Crystal record: LaNi4Ga (Cmmm)

This crystal was modelled from LaNi4Ge (Cmmm; itself a constructed crystal) by replacing Ge by Ga.

Structure relaxed by r2SCAN in our DFT code. Relaxed separately: the hybrid HSE06 (our DFT code).

Computing times, on virtual CPUs of a shared AMD EPYC server
Method | k-points | One run
r2SCAN (our DFT code) | 8×8×9 | 51 s on 1 CPU
LAK (VASP) | 8×8×9 | not given
HSE06 (our DFT code) | 7×7×7 | 45 s on 4 CPUs
HSE12s+SOC (our DFT code) | 7×7×7 | 2 min on 16 CPUs
One run is the wall time to compute the 6-atom cell from scratch, at fixed geometry with those k-points, plus any analysis of its bands, orbitals and charges, which differs between methods.

The properties listed below are for a state with no moment on Ni. The plasma energy is the unscreened one, from the bands' slopes on the Fermi surface, which was sampled on a fine grid of its own, and not on the k-mesh. It is not the plasmon's energy, which is shifted by transitions between bands. Among metals that have been measured, Drude fits to optical data mostly come within 10% of such values for simple and noble metals. They are up to about 40% lower for transition metals and their compounds, and lower still for strongly correlated ones. The mean over directions is a root mean square. The resistivity is only the part that phonons cause in a perfect, ordered crystal, by the Boltzmann equation with harmonic phonons and no thermal expansion. In tests, half of 74 compounds measured 1.1 to 2 times r2SCAN's value, or 1.2 to 2.1 times PBEsol's, in part from their defects. A quarter measured more, carbides often several times as much, and a few about a third less than was computed. The mean over directions is the inverse of the mean conductivity, and is near a polycrystal's value. HSE06 tends to make a metal's bands too wide and its moments too large, so a GGA is often nearer to measurement.

The crystal is orthorhombic (Cmmm). Its primitive cell in extended XYZ format, in Å:
6
Lattice="2.5592 -4.2423 0 2.5592 4.2423 0 0 0 4.0237" pbc="T T T"
Ni 1.28 2.121 2.012
Ni 1.28 -2.121 2.012
Ni 2.559 -1.446 0
Ni 2.559 1.446 0
Ga 2.559 0 2.012
La 0 0 0

Formation energy (eV/atom): r2SCAN gives −0.409, HSE06 gives −0.419
Volume per atom (Å³): r2SCAN gives 14.56, HSE06 gives 14.60
Resistivity from phonons at 300 K (mean over directions), in μΩ cm: r2SCAN gives 19.3
Drude plasma energy (mean over directions), in eV: r2SCAN gives 3.20

It has no band gap in r2SCAN, and the states at the Fermi level are mainly Ni d. It has none in HSE06 or HSE12s+SOC either.

A sample of this composition has been made, with a cell that fits P6/mmm (Joshi et al., 2005).

At 0 K, r2SCAN finds no imaginary vibration in a supercell of 162 atoms.